Relaxed structures: Na2CO3

In Na2CO3, a fraction x of the Na atoms was replaced by Li. Every composition used one cell of 12 atoms with 4 of these sites, and the atoms and the lattice relaxed.

Na3LiC2O6 (Cm), unstable to distortion according to a learned potential, relaxed in PBE (VASP):
{"group": "Cm", "cell": {"a": 9.388, "b": 5.141, "c": 6.1, "beta": 99.41}, "sites": [["C", "2a", 0.1826, 0.5, 0.2518], ["C", "2a", 0.3367, 0, 0.7638], ["Li", "2a", 0.2553, 0, 0.1958], ["Na", "2a", 0.1797, 0.5, 0.7481], ["Na", "2a", 0.4924, 0.5, 0.9981], ["Na", "2a", 0.4959, 0.5, 0.4932], ["O", "2a", 0.2156, 0, 0.8479], ["O", "2a", 0.3044, 0.5, 0.1773], ["O", "4b", 0.1233, 0.2789, 0.2887], ["O", "4b", 0.3954, 0.2183, 0.7233]]}

NaLiCO3 (C2/m), unstable to distortion according to a learned potential, relaxed in PBE (VASP):
{"group": "C2/m", "cell": {"a": 8.57, "b": 5.485, "c": 6.123, "beta": 107.17}, "sites": [["C", "4i", 0.1398, 0.5, 0.2337], ["Li", "4i", 0.1387, 0.5, 0.7966], ["Na", "2a", 0, 0, 0], ["Na", "2c", 0, 0, 0.5], ["O", "4i", 0.2432, 0, 0.8613], ["O", "8j", 0.0764, 0.2969, 0.2779]]}

NaLi3C2O6 (C2/m), unstable to distortion according to a learned potential, relaxed in PBE (VASP):
{"group": "C2/m", "cell": {"a": 9.665, "b": 4.893, "c": 5.841, "beta": 91.49}, "sites": [["C", "4i", 0.164, 0.5, 0.2536], ["Li", "2c", 0, 0, 0.5], ["Li", "4i", 0.2439, 0, 0.1933], ["Na", "2a", 0, 0, 0], ["O", "4i", 0.2152, 0, 0.8447], ["O", "8j", 0.1063, 0.2684, 0.298]]}

Li2CO3 (C2/m), unstable to distortion according to a learned potential, relaxed in PBE (VASP):
{"group": "C2/m", "cell": {"a": 8.696, "b": 4.894, "c": 5.429, "beta": 101.63}, "sites": [["C", "4i", 0.1669, 0.5, 0.2447], ["Li", "2a", 0, 0, 0], ["Li", "2c", 0, 0, 0.5], ["Li", "4i", 0.2256, 0.5, 0.7764], ["O", "4i", 0.2021, 0, 0.8387], ["O", "8j", 0.104, 0.2693, 0.2857]]}
